Relaxed structures: SbNbO4

One point defect at a time was put into SbNbO4: Sb vacancy; Nb interstitial. The perfect cell has 48 atoms. Its lattice was held, and the atoms relaxed.

A neutral Sb vacancy in SbNbO4 (Pna21), 48-atom cell, relaxed in r2SCAN:
47
Lattice="-5.5657 4.9364 0 5.5657 4.9364 0 0 -4.9364 -11.9117" pbc="T T T"
Nb -0.827 -0.177 -11.737
O -2.146 -1.682 -11.649
O 3.459 -1.427 -11.456
O 0.694 3.773 -11.527
O 0.6 -1.287 -11.288
O 4.653 0.832 -10.217
O 1.904 1.441 -10.224
O -3.767 1.561 -10.082
O -1.453 0.008 -9.82
Sb -0.156 -2.684 -9.029
Sb 2.6 0.234 -8.827
Sb -2.866 0.545 -8.649
O 3.695 1.71 -7.931
O 0.86 5.812 -7.88
O 0.997 0.765 -7.809
O -1.967 1.951 -7.811
O 2.581 4.157 -7.143
O -0.286 -1.368 -6.659
O -0.251 3.598 -6.465
O -3.001 4.112 -6.39
Nb 0.707 0.112 -6.075
Nb 3.499 2.669 -6.072
Nb -2.011 2.59 -5.975
Nb 0.664 5.061 -5.906
O 2.075 1.711 -5.524
O -0.74 6.165 -5.51
O -0.632 1.196 -5.367
O -3.402 1.427 -5.443
O 3.82 3.485 -4.308
O 1.091 -0.721 -4.163
O -1.689 3.307 -4.059
O 1.03 4.259 -4.104
Sb 0.134 7.738 -3.146
Sb 0.129 2.79 -2.985
Sb -2.689 4.597 -2.893
Sb 2.952 4.742 -2.838
O -3.722 3.13 -1.997
O 4.696 4.087 -1.98
O 1.943 3.263 -1.912
O -0.869 4.071 -1.823
O 3.059 5.744 -0.902
O 0.364 1.396 -0.793
O -2.479 5.823 -0.543
O 0.209 6.186 -0.512
Nb 2.114 2.379 -0.009
Nb 4.923 4.945 -0.022
Nb 1.944 7.133 -0.001

A neutral Sb vacancy in SbNbO4 (Pna21), 48-atom cell, relaxed in PBEsol:
47
Lattice="-5.5488 4.9206 0 5.5488 4.9206 0 0 -4.9206 -11.8132" pbc="T T T"
O -2.175 -1.649 -11.557
Nb -0.847 -0.181 -11.645
O 0.665 3.769 -11.445
O 3.432 -1.38 -11.344
O 0.577 -1.301 -11.163
O 1.883 1.407 -10.155
O 4.63 0.865 -10.138
O -3.751 1.576 -9.998
O -1.442 -0.046 -9.714
Sb -0.147 -2.602 -8.947
Sb 2.64 0.21 -8.768
Sb -2.865 0.538 -8.563
O 3.68 1.732 -7.868
O 1.012 0.749 -7.762
O -1.914 1.934 -7.75
O 0.851 5.818 -7.795
O 2.527 4.136 -7.044
O -0.308 -1.361 -6.663
O -0.249 3.584 -6.401
O -2.994 4.077 -6.364
Nb 0.716 0.098 -6.037
Nb 3.492 2.643 -6.019
Nb -1.97 2.579 -5.917
Nb 0.698 5.044 -5.847
O 2.085 1.653 -5.459
O -0.702 6.17 -5.45
O -3.353 1.394 -5.369
O -0.599 1.198 -5.288
O 3.818 3.475 -4.283
O 1.095 -0.749 -4.152
O 1.04 4.239 -4.06
O -1.678 3.287 -4.02
Sb 0.101 7.681 -3.126
Sb 0.135 2.739 -2.934
Sb -2.703 4.577 -2.863
Sb 2.933 4.766 -2.842
O -3.72 3.081 -1.987
O 4.682 4.094 -1.965
O 1.947 3.256 -1.887
O -0.87 4.053 -1.791
O 3.059 5.747 -0.899
O 0.36 1.426 -0.83
O -2.47 5.817 -0.538
O 0.2 6.163 -0.54
Nb 2.097 2.394 -0.011
Nb 4.881 4.957 -0.037
Nb 1.9 7.117 -0.01

A neutral Nb interstitial in SbNbO4 (Pna21), 48-atom cell, spin-polarized, relaxed in r2SCAN:
49
Lattice="-5.5657 4.9364 0 5.5657 4.9364 0 0 -4.9364 -11.9117" pbc="T T T"
Nb 2.174 -2.63 -11.907
Nb -0.599 -0.015 -11.855
O 3.564 -1.512 -11.533
O -2.039 -1.419 -11.458
O 0.795 -1.152 -11.471
O 0.726 3.783 -11.442
O 4.54 0.842 -10.388
O -1.001 0.799 -10.154
O 1.611 1.478 -10.156
O -3.727 1.585 -10.16
Nb 3.503 2.346 -9.814
Sb -0.105 2.141 -8.973
Sb -3.053 0.257 -8.734
Sb 0.334 -2.145 -8.594
Sb 2.452 -0.297 -8.54
O -2.004 1.707 -7.87
O 3.178 1.888 -7.853
O 0.743 0.705 -7.841
O 0.831 5.889 -7.827
O -0.353 -1.476 -6.742
O -0.436 3.482 -6.593
O -3.168 4.071 -6.589
O 2.346 4.126 -6.631
Nb 3.304 2.518 -6.019
Nb 0.549 4.894 -5.901
Nb 0.57 0.046 -5.82
Nb -2.184 2.507 -5.823
O -0.907 6.039 -5.597
O -0.936 1.013 -5.418
O 1.825 1.514 -5.415
O -3.678 1.552 -5.409
O 3.741 3.296 -4.258
O 0.903 -0.818 -4.202
O -1.851 3.289 -4.155
O 0.899 4.198 -4.149
Sb 2.972 4.68 -2.983
Sb 0.159 7.585 -3.017
Sb 0.245 2.642 -2.884
Sb -2.546 4.703 -2.783
O 1.979 3.231 -1.976
O -3.673 3.251 -1.982
O 4.719 4.064 -2.007
O -0.848 3.999 -1.876
O 0.439 1.416 -0.879
O 0.298 6.321 -0.866
O -2.399 5.796 -0.784
O 3.146 5.839 -0.833
Nb 4.965 4.909 -0.099
Nb 2.033 7.183 -0.124

A neutral Nb interstitial in SbNbO4 (Pna21), 48-atom cell, spin-polarized, relaxed in PBEsol:
49
Lattice="-5.5488 4.9206 0 5.5488 4.9206 0 0 -4.9206 -11.8132" pbc="T T T"
Nb -0.62 -0.017 -11.756
O 3.538 -1.491 -11.405
O -2.07 -1.413 -11.373
O 0.77 -1.166 -11.359
O 0.701 3.731 -11.307
O 4.531 0.847 -10.282
O -1.027 0.804 -10.058
O 1.629 1.42 -10.073
O -3.749 1.583 -10.069
Nb 3.497 2.327 -9.743
Sb -0.115 2.172 -8.873
Sb -3.012 0.237 -8.675
Sb 0.348 -2.137 -8.558
Sb 2.448 -0.276 -8.524
O 0.744 0.71 -7.763
O -1.993 1.732 -7.801
O 3.168 1.915 -7.802
O 0.838 5.863 -7.752
O -0.35 -1.468 -6.679
O -0.418 3.463 -6.573
O 2.358 4.129 -6.585
O -3.159 4.055 -6.541
Nb 3.31 2.519 -5.967
Nb 0.561 4.887 -5.874
Nb 0.58 0.049 -5.775
Nb -2.177 2.508 -5.789
O -0.896 6.023 -5.548
O -0.922 1.025 -5.358
O -3.659 1.542 -5.334
O 1.839 1.509 -5.347
O 3.762 3.295 -4.215
O 0.945 -0.811 -4.15
O -1.793 3.286 -4.122
O 0.932 4.193 -4.118
Sb 2.941 4.69 -2.954
Sb 0.129 7.534 -3.02
Sb 0.218 2.627 -2.885
Sb -2.572 4.692 -2.771
O -3.668 3.205 -1.959
O 4.705 4.047 -1.976
O 1.968 3.213 -1.947
O -0.854 3.991 -1.848
O 0.437 1.392 -0.877
O 0.29 6.295 -0.881
O -2.396 5.781 -0.779
O 3.137 5.808 -0.817
Nb 4.944 4.874 -0.106
Nb 1.999 7.154 -0.131
Nb 2.15 2.309 -0.005
